Relaxed structures: InGa5Sb6

In InGa5Sb6, one Ga atom in 10 (site 2 of 3) was replaced by Ti or Sn. All runs used one cell of 24 atoms, in which the atoms and the lattice relaxed.

Ti substituting for Ga (site 2 of 3) in InGa5Sb6 (P2), 1 in 10, spin-polarized, relaxed in r2SCAN:
24
Lattice="-6.1907 0.0008 6.2828 -6.1994 0.0014 -6.2917 3.0991 -9.2855 0.0027" pbc="T T T"
Sb -4.648 -4.619 -4.739
In -3.135 -9.276 -3.139
Ti -6.188 -6.206 -3.146
Ga -3.104 -3.123 -3.147
Sb -7.743 -4.615 -1.573
Sb -1.56 -4.648 -1.602
Sb -4.616 -1.637 -1.536
Sb -4.72 -7.698 -1.421
Ga -3.094 -0.039 -0.074
Ga -9.289 -6.121 -0.011
Ga -3.099 -6.149 0.003
Ga -6.2 -3.131 0.03
Ga 0.002 -3.121 -0.035
Ga -9.295 -0.032 0.066
Sb -1.46 -7.688 1.414
Sb -7.707 -7.664 1.517
Sb -1.612 -1.614 1.486
Sb -4.639 -4.642 1.609
Sb -7.78 -1.612 1.556
In -3.052 -9.244 3.135
Ga -6.197 -6.176 3.139
Ga -3.094 -3.097 3.144
Sb -4.684 -7.659 4.764
Sb -4.573 -1.589 4.774

Ti substituting for Ga (site 2 of 3) in InGa5Sb6 (P2), 1 in 10, spin-polarized, relaxed in PBEsol:
24
Lattice="-6.1765 -0.0016 6.2446 -6.1877 -0.0007 -6.2558 3.0894 -9.2433 0.0035" pbc="T T T"
Sb -4.648 -4.615 -4.681
In -3.127 -9.234 -3.131
Ti -6.178 -6.178 -3.12
Ga -3.092 -3.103 -3.125
Sb -7.729 -4.604 -1.59
Sb -1.553 -4.629 -1.592
Sb -4.608 -1.623 -1.528
Sb -4.717 -7.656 -1.431
Ga -3.085 -0.039 -0.066
Ga -9.273 -6.101 -0.014
Ga -3.094 -6.117 0.005
Ga -6.183 -3.126 0.015
Ga -0.003 -3.117 -0.023
Ga -9.277 -0.039 0.055
Sb -1.447 -7.639 1.432
Sb -7.688 -7.633 1.498
Sb -7.757 -1.61 1.535
Sb -1.609 -1.607 1.48
Sb -4.636 -4.623 1.596
In -3.053 -9.206 3.122
Ga -6.187 -6.154 3.114
Ga -3.097 -3.079 3.117
Sb -4.684 -7.625 4.739
Sb -4.569 -1.593 4.751

Ti substituting for Ga (site 2 of 3) in InGa5Sb6 (P2), 1 in 10, spin-polarized, relaxed in r2SCAN+D3(BJ):
24
Lattice="-6.1533 0.0009 6.2525 -6.1624 0.0016 -6.2617 3.0808 -9.2337 0.0028" pbc="T T T"
Sb -4.621 -4.593 -4.718
In -3.124 -9.22 -3.123
Ti -6.15 -6.175 -3.131
Ga -3.087 -3.107 -3.132
Sb -7.694 -4.588 -1.566
Sb -1.552 -4.622 -1.595
Sb -4.593 -1.629 -1.533
Sb -4.697 -7.655 -1.405
Ga -3.073 -0.043 -0.082
Ga -9.233 -6.086 -0.013
Ga -3.081 -6.111 0.005
Ga -6.162 -3.113 0.032
Ga 0.001 -3.104 -0.037
Ga -9.241 -0.036 0.074
Sb -1.445 -7.645 1.398
Sb -7.663 -7.62 1.51
Sb -1.603 -1.605 1.476
Sb -4.611 -4.616 1.604
Sb -7.73 -1.604 1.554
In -3.025 -9.186 3.118
Ga -6.161 -6.143 3.124
Ga -3.073 -3.079 3.129
Sb -4.653 -7.615 4.739
Sb -4.543 -1.58 4.752

Sn substituting for Ga (site 2 of 3) in InGa5Sb6 (P2), 1 in 10, relaxed in r2SCAN:
24
Lattice="-6.2752 0.019 6.2855 -6.2786 0.0263 -6.289 3.1724 -9.3717 0.0063" pbc="T T T"
Sb -4.621 -4.576 -4.784
In -6.241 -0.002 -3.16
Sn -6.252 -6.227 -3.139
Ga -3.104 -3.123 -3.123
Sb -1.544 -4.678 -1.614
Sb -7.909 -4.559 -1.531
Sb -4.638 -1.633 -1.52
Sb -4.642 -7.815 -1.404
Ga -9.393 -6.188 0
Ga -3.113 -6.13 0.007
Ga -6.253 -3.113 0.037
Ga -0.011 -3.137 -0.028
Ga -9.429 0 0.047
Ga -3.117 -0.022 -0.037
Sb -1.573 -7.821 1.399
Sb -7.752 -7.699 1.509
Sb -7.898 -1.603 1.534
Sb -1.622 -1.617 1.506
Sb -4.702 -4.659 1.607
Ga -6.253 -6.205 3.149
Ga -3.158 -3.09 3.13
In -6.3 0.02 3.172
Sb -4.747 -7.708 4.776
Sb -4.647 -1.591 4.775

Sn substituting for Ga (site 2 of 3) in InGa5Sb6 (P2), 1 in 10, relaxed in PBEsol:
24
Lattice="-6.2517 0.022 6.262 -6.2544 0.0285 -6.2647 3.1644 -9.3235 0.0055" pbc="T T T"
Sb -4.599 -4.548 -4.767
Sn -6.226 -6.195 -3.129
Ga -3.092 -3.101 -3.108
In -6.217 0.004 -3.147
Sb -1.535 -4.652 -1.611
Sb -7.877 -4.53 -1.526
Sb -4.622 -1.619 -1.513
Sb -4.62 -7.773 -1.398
Ga -9.353 -6.153 0
Ga -3.1 -6.089 0.006
Ga -6.227 -3.094 0.036
Ga -0.012 -3.122 -0.026
Ga -9.394 0.003 0.048
Ga -3.103 -0.02 -0.034
Sb -1.57 -7.783 1.39
Sb -7.719 -7.654 1.501
Sb -7.865 -1.591 1.527
Sb -1.613 -1.607 1.502
Sb -4.684 -4.632 1.6
Ga -6.227 -6.172 3.137
Ga -3.144 -3.072 3.116
In -6.275 0.02 3.165
Sb -4.726 -7.665 4.757
Sb -4.628 -1.584 4.759

Sn substituting for Ga (site 2 of 3) in InGa5Sb6 (P2), 1 in 10, relaxed in r2SCAN+D3(BJ):
24
Lattice="-6.2414 0.0188 6.2527 -6.2452 0.0269 -6.2566 3.1558 -9.3187 0.007" pbc="T T T"
Sb -4.597 -4.549 -4.76
Sn -6.218 -6.195 -3.122
Ga -3.088 -3.106 -3.107
In -6.208 0 -3.143
Sb -1.535 -4.651 -1.606
Sb -7.867 -4.531 -1.523
Sb -4.614 -1.626 -1.513
Sb -4.614 -7.771 -1.391
Ga -9.342 -6.151 0
Ga -3.096 -6.091 0.008
Ga -6.219 -3.096 0.036
Ga -0.01 -3.119 -0.028
Ga -9.378 0 0.048
Ga -3.101 -0.022 -0.038
Sb -1.566 -7.778 1.387
Sb -7.711 -7.653 1.5
Sb -7.856 -1.595 1.526
Sb -1.613 -1.608 1.498
Sb -4.677 -4.632 1.6
Ga -6.219 -6.171 3.134
Ga -3.14 -3.071 3.114
In -6.266 0.021 3.155
Sb -4.721 -7.663 4.752
Sb -4.622 -1.581 4.751
